Relaxed structures: CdZn3Se2Te2

Hydrostatic pressure was applied to CdZn3Se2Te2. The atoms and the lattice relaxed at each pressure.

CdZn3Se2Te2 (Pm), relaxed in LDA (VASP):
{"group": "Pm", "cell": {"a": 5.864, "b": 4.154, "c": 8.398, "beta": 90.2}, "sites": [["Cd", "1b", 0.9783, 0.5, 0.2639], ["Se", "1a", 0.2431, 0, 0.7406], ["Se", "1b", 0.7393, 0.5, 0.5231], ["Te", "1a", 0.2829, 0, 0.2552], ["Te", "1b", 0.7431, 0.5, 0.9805], ["Zn", "1a", 0.4819, 0, 0.978], ["Zn", "1a", 0.5147, 0, 0.5204], ["Zn", "1b", 0.0166, 0.5, 0.7384]]}

CdZn3Se2Te2 (Pm), relaxed in r2SCAN+D4 (VASP):
{"group": "Pm", "cell": {"a": 5.947, "b": 4.21, "c": 8.526, "beta": 90.25}, "sites": [["Cd", "1b", 0.978, 0.5, 0.264], ["Se", "1a", 0.2434, 0, 0.7408], ["Se", "1b", 0.7391, 0.5, 0.5232], ["Te", "1a", 0.2835, 0, 0.2551], ["Te", "1b", 0.7435, 0.5, 0.9801], ["Zn", "1a", 0.4829, 0, 0.9783], ["Zn", "1a", 0.5142, 0, 0.5203], ["Zn", "1b", 0.0155, 0.5, 0.7381]]}

CdZn3Se2Te2 (Pm), at 0.5 GPa, relaxed in r2SCAN (VASP):
{"group": "Pm", "cell": {"a": 5.945, "b": 4.213, "c": 8.527, "beta": 90.25}, "sites": [["Cd", "1b", 0.9782, 0.5, 0.2647], ["Se", "1a", 0.243, 0, 0.7402], ["Se", "1b", 0.7391, 0.5, 0.5238], ["Te", "1a", 0.2837, 0, 0.2547], ["Te", "1b", 0.7432, 0.5, 0.9806], ["Zn", "1a", 0.4826, 0, 0.9769], ["Zn", "1a", 0.5145, 0, 0.5201], ["Zn", "1b", 0.0157, 0.5, 0.739]]}

CdZn3Se2Te2 (Pm), at 0.5 GPa, relaxed in PBEsol (ABINIT):
{"group": "Pm", "cell": {"a": 5.906, "b": 4.186, "c": 8.463, "beta": 90.22}, "sites": [["Cd", "1b", 0.9783, 0.5, 0.2646], ["Se", "1a", 0.2429, 0, 0.7403], ["Se", "1b", 0.7391, 0.5, 0.5232], ["Te", "1a", 0.2831, 0, 0.255], ["Te", "1b", 0.7436, 0.5, 0.9808], ["Zn", "1a", 0.4818, 0, 0.9773], ["Zn", "1a", 0.5148, 0, 0.5206], ["Zn", "1b", 0.0164, 0.5, 0.7382]]}

CdZn3Se2Te2 (Pm), at 0.5 GPa, relaxed in LDA (VASP):
{"group": "Pm", "cell": {"a": 5.846, "b": 4.142, "c": 8.377, "beta": 90.21}, "sites": [["Cd", "1b", 0.9779, 0.5, 0.2639], ["Se", "1a", 0.243, 0, 0.7404], ["Se", "1b", 0.7393, 0.5, 0.5234], ["Te", "1a", 0.2832, 0, 0.2552], ["Te", "1b", 0.7432, 0.5, 0.9804], ["Zn", "1a", 0.4816, 0, 0.9778], ["Zn", "1a", 0.5149, 0, 0.5203], ["Zn", "1b", 0.017, 0.5, 0.7385]]}

CdZn3Se2Te2 (Pm), at 0.5 GPa, relaxed in r2SCAN+D4 (VASP):
{"group": "Pm", "cell": {"a": 5.93, "b": 4.193, "c": 8.501, "beta": 90.26}, "sites": [["Cd", "1b", 0.9768, 0.5, 0.2635], ["Se", "1a", 0.2439, 0, 0.7407], ["Se", "1b", 0.7396, 0.5, 0.5233], ["Te", "1a", 0.2833, 0, 0.2554], ["Te", "1b", 0.7434, 0.5, 0.9795], ["Zn", "1a", 0.4817, 0, 0.9792], ["Zn", "1a", 0.5144, 0, 0.5203], ["Zn", "1b", 0.0169, 0.5, 0.7382]]}

CdZn3Se2Te2 (Pm), at 1 GPa, relaxed in r2SCAN (VASP):
{"group": "Pm", "cell": {"a": 5.927, "b": 4.2, "c": 8.504, "beta": 90.25}, "sites": [["Cd", "1b", 0.9778, 0.5, 0.2644], ["Se", "1a", 0.2429, 0, 0.7403], ["Se", "1b", 0.7391, 0.5, 0.5237], ["Te", "1a", 0.2839, 0, 0.2549], ["Te", "1b", 0.7434, 0.5, 0.9803], ["Zn", "1a", 0.4823, 0, 0.9773], ["Zn", "1a", 0.5146, 0, 0.5205], ["Zn", "1b", 0.0161, 0.5, 0.7387]]}

CdZn3Se2Te2 (Pm), at 1 GPa, relaxed in PBEsol (ABINIT):
{"group": "Pm", "cell": {"a": 5.887, "b": 4.173, "c": 8.441, "beta": 90.22}, "sites": [["Cd", "1b", 0.9779, 0.5, 0.2647], ["Se", "1a", 0.2427, 0, 0.7402], ["Se", "1b", 0.739, 0.5, 0.5233], ["Te", "1a", 0.2834, 0, 0.2549], ["Te", "1b", 0.7437, 0.5, 0.9807], ["Zn", "1a", 0.4817, 0, 0.9773], ["Zn", "1a", 0.5148, 0, 0.5207], ["Zn", "1b", 0.0168, 0.5, 0.7382]]}

CdZn3Se2Te2 (Pm), at 1 GPa, relaxed in LDA (VASP):
{"group": "Pm", "cell": {"a": 5.83, "b": 4.131, "c": 8.356, "beta": 90.21}, "sites": [["Cd", "1b", 0.9775, 0.5, 0.264], ["Se", "1a", 0.243, 0, 0.7402], ["Se", "1b", 0.7392, 0.5, 0.5236], ["Te", "1a", 0.2834, 0, 0.2552], ["Te", "1b", 0.7433, 0.5, 0.9803], ["Zn", "1a", 0.4813, 0, 0.9778], ["Zn", "1a", 0.515, 0, 0.5204], ["Zn", "1b", 0.0173, 0.5, 0.7385]]}

CdZn3Se2Te2 (Pm), at 1 GPa, relaxed in r2SCAN+D4 (VASP):
{"group": "Pm", "cell": {"a": 5.911, "b": 4.181, "c": 8.481, "beta": 90.26}, "sites": [["Cd", "1b", 0.9765, 0.5, 0.2637], ["Se", "1a", 0.2437, 0, 0.7405], ["Se", "1b", 0.7394, 0.5, 0.5236], ["Te", "1a", 0.2837, 0, 0.2553], ["Te", "1b", 0.7436, 0.5, 0.9795], ["Zn", "1a", 0.4815, 0, 0.9788], ["Zn", "1a", 0.5144, 0, 0.5203], ["Zn", "1b", 0.0172, 0.5, 0.7382]]}

CdZn3Se2Te2 (Pm), at 1.5 GPa, relaxed in r2SCAN (VASP):
{"group": "Pm", "cell": {"a": 5.911, "b": 4.187, "c": 8.482, "beta": 90.25}, "sites": [["Cd", "1b", 0.9774, 0.5, 0.2642], ["Se", "1a", 0.2429, 0, 0.7403], ["Se", "1b", 0.7391, 0.5, 0.5238], ["Te", "1a", 0.2841, 0, 0.2551], ["Te", "1b", 0.7435, 0.5, 0.98], ["Zn", "1a", 0.4819, 0, 0.9775], ["Zn", "1a", 0.5148, 0, 0.5207], ["Zn", "1b", 0.0164, 0.5, 0.7385]]}

CdZn3Se2Te2 (Pm), at 1.5 GPa, relaxed in PBEsol (ABINIT):
{"group": "Pm", "cell": {"a": 5.87, "b": 4.161, "c": 8.419, "beta": 90.22}, "sites": [["Cd", "1b", 0.9774, 0.5, 0.2648], ["Se", "1a", 0.2427, 0, 0.7401], ["Se", "1b", 0.7388, 0.5, 0.5236], ["Te", "1a", 0.2835, 0, 0.2549], ["Te", "1b", 0.7439, 0.5, 0.9806], ["Zn", "1a", 0.4815, 0, 0.9772], ["Zn", "1a", 0.5149, 0, 0.5207], ["Zn", "1b", 0.0172, 0.5, 0.7382]]}

CdZn3Se2Te2 (Pm), at 1.5 GPa, relaxed in LDA (VASP):
{"group": "Pm", "cell": {"a": 5.813, "b": 4.12, "c": 8.337, "beta": 90.21}, "sites": [["Cd", "1b", 0.9772, 0.5, 0.2641], ["Se", "1a", 0.2428, 0, 0.7401], ["Se", "1b", 0.7391, 0.5, 0.5238], ["Te", "1a", 0.2837, 0, 0.2551], ["Te", "1b", 0.7434, 0.5, 0.9803], ["Zn", "1a", 0.481, 0, 0.9777], ["Zn", "1a", 0.5152, 0, 0.5204], ["Zn", "1b", 0.0176, 0.5, 0.7386]]}

CdZn3Se2Te2 (Pm), at 1.5 GPa, relaxed in r2SCAN+D4 (VASP):
{"group": "Pm", "cell": {"a": 5.888, "b": 4.17, "c": 8.463, "beta": 90.25}, "sites": [["Cd", "1b", 0.9768, 0.5, 0.2641], ["Se", "1a", 0.2431, 0, 0.7402], ["Se", "1b", 0.7393, 0.5, 0.5239], ["Te", "1a", 0.2846, 0, 0.2552], ["Te", "1b", 0.7437, 0.5, 0.9797], ["Zn", "1a", 0.4809, 0, 0.9778], ["Zn", "1a", 0.5146, 0, 0.5207], ["Zn", "1b", 0.0169, 0.5, 0.7384]]}
